Relaxed structures: NbWS2Se2

In a sheet of NbWS2Se2, every Nb atom was replaced by V, Ta or Re. Each began in the structure of NbWS2Se2, and the atoms and the in-plane lattice relaxed within its symmetry.

A sheet of VWS2Se2, relaxed in PBEsol (GPAW):
6
Lattice="5.5854 0 0 0 3.2145 0 0 0 16.1738" pbc="T T F"
Se 3.756 0 6.522
Se 0.9 1.607 6.524
V 0.02 0 8.188
W 2.777 1.607 8.195
S 0.891 1.607 9.633
S 3.758 0 9.668

A sheet of ReWS2Se2, held on the lattice of NbWS2Se2, spin-polarized, relaxed in PBEsol (GPAW):
6
Lattice="5.7189 0 0 0 3.2955 0 0 0 16.2694" pbc="T T F"
Se 3.811 0 6.518
Se 0.958 1.648 6.629
Re 5.622 0 8.23
W 2.96 1.648 8.234
S 0.945 1.648 9.635
S 3.813 0 9.762
